Relaxed structures: SrLaZn2Si2

In SrLaZn2Si2, every La atom was replaced by Ca, Y or Lu. Each began in the structure of SrLaZn2Si2, and the atoms and the lattice relaxed within its symmetry.

SrLaZn2Si2 (P-3m1), relaxed in LDA (VASP):
{"group": "P-3m1", "cell": {"a": 4.174, "c": 8.689}, "sites": [["La", "1b", 0, 0, 0.5], ["Si", "2d", "1/3", "2/3", 0.7397], ["Sr", "1a", 0, 0, 0], ["Zn", "2d", "1/3", "2/3", 0.2645]]}

SrLaZn2Si2 (P-3m1), relaxed in optB88-vdW (SIESTA):
{"group": "P-3m1", "cell": {"a": 4.284, "c": 8.85}, "sites": [["La", "1b", 0, 0, 0.5], ["Si", "2d", "1/3", "2/3", 0.7429], ["Sr", "1a", 0, 0, 0], ["Zn", "2d", "1/3", "2/3", 0.266]]}

SrCaZn2Si2 (P-3m1), relaxed in LDA (VASP):
{"group": "P-3m1", "cell": {"a": 4.173, "c": 8.346}, "sites": [["Ca", "1b", 0, 0, 0.5], ["Si", "2d", "1/3", "2/3", 0.7366], ["Sr", "1a", 0, 0, 0], ["Zn", "2d", "1/3", "2/3", 0.2682]]}

SrCaZn2Si2 (P-3m1), relaxed in optB88-vdW (SIESTA):
{"group": "P-3m1", "cell": {"a": 4.303, "c": 8.484}, "sites": [["Ca", "1b", 0, 0, 0.5], ["Si", "2d", "1/3", "2/3", 0.7381], ["Sr", "1a", 0, 0, 0], ["Zn", "2d", "1/3", "2/3", 0.2689]]}

SrYZn2Si2 (P-3m1), relaxed in PBEsol (our DFT code):
{"group": "P-3m1", "cell": {"a": 4.144, "c": 8.464}, "sites": [["Si", "2d", "1/3", "2/3", 0.727], ["Sr", "1a", 0, 0, 0], ["Y", "1b", 0, 0, 0.5], ["Zn", "2d", "1/3", "2/3", 0.2784]]}

SrYZn2Si2 (P-3m1), relaxed in LDA (VASP):
{"group": "P-3m1", "cell": {"a": 4.108, "c": 8.383}, "sites": [["Si", "2d", "1/3", "2/3", 0.7276], ["Sr", "1a", 0, 0, 0], ["Y", "1b", 0, 0, 0.5], ["Zn", "2d", "1/3", "2/3", 0.278]]}

SrYZn2Si2 (P-3m1), relaxed in optB88-vdW (SIESTA):
{"group": "P-3m1", "cell": {"a": 4.218, "c": 8.514}, "sites": [["Si", "2d", "1/3", "2/3", 0.7321], ["Sr", "1a", 0, 0, 0], ["Y", "1b", 0, 0, 0.5], ["Zn", "2d", "1/3", "2/3", 0.2832]]}

SrLuZn2Si2 (P-3m1), relaxed in PBEsol (our DFT code):
{"group": "P-3m1", "cell": {"a": 4.126, "c": 8.3}, "sites": [["Lu", "1b", 0, 0, 0.5], ["Si", "2d", "1/3", "2/3", 0.7212], ["Sr", "1a", 0, 0, 0], ["Zn", "2d", "1/3", "2/3", 0.2851]]}

SrLuZn2Si2 (P-3m1), relaxed in LDA (VASP):
{"group": "P-3m1", "cell": {"a": 4.09, "c": 8.217}, "sites": [["Lu", "1b", 0, 0, 0.5], ["Si", "2d", "1/3", "2/3", 0.7217], ["Sr", "1a", 0, 0, 0], ["Zn", "2d", "1/3", "2/3", 0.2857]]}

SrLuZn2Si2 (P-3m1), relaxed in optB88-vdW (SIESTA):
{"group": "P-3m1", "cell": {"a": 4.201, "c": 8.355}, "sites": [["Lu", "1b", 0, 0, 0.5], ["Si", "2d", "1/3", "2/3", 0.7276], ["Sr", "1a", 0, 0, 0], ["Zn", "2d", "1/3", "2/3", 0.2906]]}

SrLuZn2Si2 (P-3m1), held on the lattice of SrLaZn2Si2, relaxed in r2SCAN (our DFT code):
{"group": "P-3m1", "cell": {"a": 4.235, "c": 8.954}, "sites": [["Lu", "1b", 0, 0, 0.5], ["Si", "2d", "1/3", "2/3", 0.7187], ["Sr", "1a", 0, 0, 0], ["Zn", "2d", "1/3", "2/3", 0.2865]]}

SrLuZn2Si2 (P-3m1), held on the lattice of SrLaZn2Si2, relaxed in PBEsol (our DFT code):
{"group": "P-3m1", "cell": {"a": 4.21, "c": 8.761}, "sites": [["Lu", "1b", 0, 0, 0.5], ["Si", "2d", "1/3", "2/3", 0.7172], ["Sr", "1a", 0, 0, 0], ["Zn", "2d", "1/3", "2/3", 0.2885]]}

SrLuZn2Si2 (P-3m1), held on the lattice of SrLaZn2Si2, relaxed in LDA (VASP):
{"group": "P-3m1", "cell": {"a": 4.174, "c": 8.69}, "sites": [["Lu", "1b", 0, 0, 0.5], ["Si", "2d", "1/3", "2/3", 0.7177], ["Sr", "1a", 0, 0, 0], ["Zn", "2d", "1/3", "2/3", 0.2894]]}

SrLuZn2Si2 (P-3m1), held on the lattice of SrLaZn2Si2, relaxed in optB88-vdW (SIESTA):
{"group": "P-3m1", "cell": {"a": 4.284, "c": 8.848}, "sites": [["Lu", "1b", 0, 0, 0.5], ["Si", "2d", "1/3", "2/3", 0.7246], ["Sr", "1a", 0, 0, 0], ["Zn", "2d", "1/3", "2/3", 0.2914]]}
